Relaxed structures: Hg3Zn2SeTe4

One point defect at a time was put into Hg3Zn2SeTe4: Se-on-Te antisite (site 4 of 4); Hg vacancy (site 2 of 3). The perfect cell has 30 atoms. Its lattice was held, and the atoms relaxed.

A neutral Se-on-Te antisite (site 4 of 4) in Hg3Zn2SeTe4 (Imm2), 30-atom cell, relaxed in r2SCAN:
30
Lattice="-4.4406 -4.4589 0 8.8813 -4.4589 0 -2.2203 -2.2294 15.8107" pbc="T T T"
Te -2.22 -4.459 1.263
Te 6.682 -4.492 1.282
Te 2.199 -4.426 1.282
Hg 2.22 -6.688 2.985
Hg 6.627 -6.712 3.048
Hg 2.254 -2.206 3.048
Te 0.026 -6.689 4.786
Te 4.414 -6.687 4.786
Te 0 -2.229 4.771
Hg -4.444 -4.467 6.521
Hg 0.003 -4.451 6.521
Hg 4.441 -4.459 6.529
Te 2.22 -8.917 8.284
Te -2.22 -4.459 8.276
Te 2.221 -4.46 8.284
Zn -2.238 -6.69 9.737
Zn 2.22 -6.688 9.741
Zn -2.203 -2.227 9.737
Se -4.441 -6.688 11.004
Se -0.018 -6.673 10.974
Se 4.459 -6.704 10.974
Hg 0 -8.918 12.484
Hg -0.042 -4.47 12.549
Hg -4.398 -4.448 12.549
Te 2.23 -8.957 14.223
Se -2.22 -4.459 14.199
Te 2.211 -4.419 14.223
Zn -2.228 -6.542 15.577
Zn -2.213 -2.376 15.577
Zn 2.22 -6.688 15.663

A neutral Se-on-Te antisite (site 4 of 4) in Hg3Zn2SeTe4 (Imm2), 30-atom cell, relaxed in PBEsol:
30
Lattice="-4.4071 -4.4263 0 8.8143 -4.4263 0 -2.2036 -2.2131 15.649" pbc="T T T"
Te 6.633 -4.457 1.276
Te -2.204 -4.426 1.256
Te 2.181 -4.396 1.276
Hg 6.582 -6.661 3.016
Hg 2.204 -6.639 2.961
Hg 2.232 -2.191 3.016
Te 0.024 -6.64 4.736
Te 4.383 -6.639 4.736
Te 0 -2.213 4.724
Hg -4.411 -4.432 6.451
Hg 0.004 -4.421 6.451
Hg 4.407 -4.426 6.455
Te 2.202 -8.851 8.191
Te -2.204 -4.426 8.184
Te 2.205 -4.428 8.191
Zn -2.22 -6.642 9.635
Zn 2.204 -6.639 9.641
Zn -2.187 -2.211 9.635
Se 4.424 -6.655 10.865
Se -4.407 -6.639 10.895
Se -0.017 -6.624 10.865
Hg 0 -8.853 12.356
Hg -4.361 -4.417 12.421
Hg -0.046 -4.435 12.421
Se -2.204 -4.426 14.048
Te 2.213 -8.891 14.08
Te 2.194 -4.388 14.08
Zn -2.21 -6.497 15.418
Zn -2.197 -2.356 15.418
Zn 2.204 -6.639 15.505

A neutral Se-on-Te antisite (site 4 of 4) in Hg3Zn2SeTe4 (Imm2), 30-atom cell, relaxed in r2SCAN+D3(BJ):
30
Lattice="-4.4136 -4.4321 0 8.8272 -4.4321 0 -2.2068 -2.216 15.7138" pbc="T T T"
Te 6.642 -4.467 1.272
Te -2.207 -4.432 1.252
Te 2.185 -4.397 1.272
Hg 6.585 -6.674 3.03
Hg 2.207 -6.648 2.961
Hg 2.243 -2.19 3.03
Te 0 -2.216 4.741
Te 0.029 -6.649 4.758
Te 4.384 -6.647 4.758
Hg -4.417 -4.44 6.483
Hg 0.004 -4.424 6.483
Hg 4.414 -4.432 6.491
Te 2.206 -8.863 8.237
Te -2.207 -4.432 8.227
Te 2.207 -4.433 8.237
Zn -2.225 -6.65 9.68
Zn 2.207 -6.648 9.685
Zn -2.188 -2.214 9.68
Se 4.431 -6.664 10.905
Se -4.414 -6.648 10.938
Se -0.018 -6.632 10.905
Hg 0 -8.864 12.405
Hg -4.369 -4.42 12.471
Hg -0.044 -4.444 12.471
Te 2.216 -8.904 14.136
Se -2.207 -4.432 14.11
Te 2.198 -4.393 14.136
Zn -2.214 -6.503 15.479
Zn -2.199 -2.361 15.479
Zn 2.207 -6.648 15.565

A neutral Hg vacancy (site 2 of 3) in Hg3Zn2SeTe4 (Imm2), 30-atom cell, relaxed in r2SCAN:
29
Lattice="-4.4406 -4.4589 0 8.8813 -4.4589 0 -2.2203 -2.2294 15.8107" pbc="T T T"
Te -2.226 -4.469 1.388
Te 6.661 -4.459 1.364
Te 2.226 -4.449 1.388
Hg 2.065 -6.721 3.168
Hg -2.065 -2.197 3.168
Hg 2.22 -2.229 3.241
Te 4.441 -6.688 4.793
Te -0.016 -6.438 4.977
Te 0.016 -2.479 4.977
Hg -4.32 -4.529 6.523
Hg 4.32 -4.389 6.523
Te -1.999 -4.471 8.119
Te 1.999 -4.447 8.119
Te 2.22 -8.918 8.194
Zn -2.22 -6.688 9.574
Zn 2.229 -6.621 9.606
Zn -2.229 -2.297 9.606
Se -4.443 -6.677 10.892
Se 0.002 -6.699 10.892
Se 4.441 -6.688 10.883
Hg -0.003 -8.917 12.425
Hg -4.438 -4.459 12.425
Hg 0 -4.459 12.413
Te 2.22 -8.918 14.204
Te -2.22 -4.459 14.208
Te 2.22 -4.459 14.208
Zn -2.22 -6.688 15.707
Zn 2.204 -6.693 15.685
Zn -2.204 -2.225 15.685

A neutral Hg vacancy (site 2 of 3) in Hg3Zn2SeTe4 (Imm2), 30-atom cell, relaxed in PBEsol:
29
Lattice="-4.4071 -4.4263 0 8.8143 -4.4263 0 -2.2036 -2.2131 15.649" pbc="T T T"
Te -2.21 -4.445 1.397
Te 2.21 -4.407 1.397
Te 6.611 -4.426 1.388
Hg 2.049 -6.655 3.161
Hg -2.049 -2.198 3.161
Hg 2.204 -2.213 3.241
Te 4.407 -6.639 4.76
Te -0.016 -6.335 4.972
Te 0.016 -2.518 4.972
Hg -4.289 -4.515 6.443
Hg 4.289 -4.338 6.443
Te -1.939 -4.44 7.978
Te 1.939 -4.413 7.978
Te 2.204 -8.853 8.092
Zn -2.204 -6.639 9.439
Zn 2.209 -6.562 9.481
Zn -2.209 -2.29 9.481
Se -4.404 -6.629 10.765
Se -0.003 -6.65 10.765
Se 4.407 -6.639 10.756
Hg 0.001 -8.853 12.29
Hg 4.406 -8.853 12.29
Hg 0 -4.426 12.282
Te 2.204 -8.853 14.062
Te -2.207 -4.425 14.062
Te 2.207 -4.428 14.062
Zn 2.195 -6.643 15.541
Zn -2.195 -2.209 15.541
Zn -2.204 -6.639 15.556

A neutral Hg vacancy (site 2 of 3) in Hg3Zn2SeTe4 (Imm2), 30-atom cell, relaxed in r2SCAN+D3(BJ):
29
Lattice="-4.4136 -4.4321 0 8.8272 -4.4321 0 -2.2068 -2.216 15.7138" pbc="T T T"
Te -2.213 -4.448 1.39
Te 2.213 -4.416 1.39
Te 6.62 -4.432 1.366
Hg 2.034 -6.677 3.158
Hg -2.034 -2.187 3.158
Hg 2.207 -2.216 3.246
Te 4.414 -6.648 4.758
Te -0.015 -6.364 4.983
Te 0.015 -2.5 4.983
Hg -4.289 -4.501 6.478
Hg 4.289 -4.363 6.478
Te -1.96 -4.445 8.045
Te 1.96 -4.419 8.045
Te 2.207 -8.864 8.136
Zn -2.207 -6.648 9.501
Zn 2.21 -6.577 9.535
Zn -2.21 -2.287 9.535
Se -0.002 -6.662 10.816
Se -4.412 -6.634 10.816
Se 4.414 -6.648 10.8
Hg -0.002 -8.869 12.344
Hg 4.416 -8.859 12.344
Hg 0 -4.432 12.332
Te 2.207 -8.864 14.117
Te -2.208 -4.431 14.121
Te 2.208 -4.433 14.121
Zn 2.19 -6.654 15.594
Zn -2.207 -6.648 15.616
Zn -2.19 -2.211 15.594
